Relaxed structures: Ga4TeSeS2

One point defect at a time was put into Ga4TeSeS2: Ga-on-Te antisite; H interstitial. The perfect cell has 32 atoms. Its lattice was held, and the atoms relaxed.

A neutral Ga-on-Te antisite in Ga4TeSeS2 (P3m1), 32-atom cell, relaxed in PBE+D3(BJ) (GPAW):
{"group": "P3m1", "cell": {"a": 7.549, "c": 15.835}, "sites": [["Ga", "1a", 0, 0, 0.456], ["Ga", "1a", 0, 0, 0.6873], ["Ga", "1a", 0, 0, 0.8419], ["Ga", "1c", "2/3", "1/3", 0.1539], ["Ga", "1c", "2/3", "1/3", 0.3084], ["Ga", "3d", 0.1432, 0.2863, 0.3076], ["Ga", "3d", 0.1646, 0.3292, 0.1522], ["Ga", "3d", 0.5008, 0.0017, 0.8406], ["Ga", "3d", 0.5021, 0.0041, 0.6857], ["S", "1a", 0, 0, 0.0835], ["S", "1c", "2/3", "1/3", 0.905], ["S", "3d", 0.1673, 0.3346, 0.9034], ["S", "3d", 0.5006, 0.0011, 0.0896], ["Se", "1c", "2/3", "1/3", 0.6075], ["Se", "3d", 0.1671, 0.3342, 0.6116], ["Te", "3d", 0.0058, 0.5029, 0.3947]]}

A neutral H interstitial in Ga4TeSeS2 (P3m1), 32-atom cell, relaxed in PBE+D3(BJ) (GPAW):
{"group": "P3m1", "cell": {"a": 7.549, "c": 15.835}, "sites": [["Ga", "1a", 0, 0, 0.6874], ["Ga", "1a", 0, 0, 0.8427], ["Ga", "1c", "2/3", "1/3", 0.1576], ["Ga", "1c", "2/3", "1/3", 0.3144], ["Ga", "3d", 0.0017, 0.5009, 0.842], ["Ga", "3d", 0.0022, 0.5011, 0.6869], ["Ga", "3d", 0.1723, 0.3446, 0.157], ["Ga", "3d", 0.2, 0.4001, 0.3104], ["H", "1a", 0, 0, 0.4638], ["S", "1a", 0, 0, 0.1042], ["S", "1c", "2/3", "1/3", 0.9039], ["S", "3d", 0.1667, 0.3334, 0.9061], ["S", "3d", 0.5002, 0.0005, 0.0913], ["Se", "1c", "2/3", "1/3", 0.6133], ["Se", "3d", 0.166, 0.332, 0.6108], ["Te", "1a", 0, 0, 0.3567], ["Te", "3d", 0.5056, 0.0112, 0.4148]]}
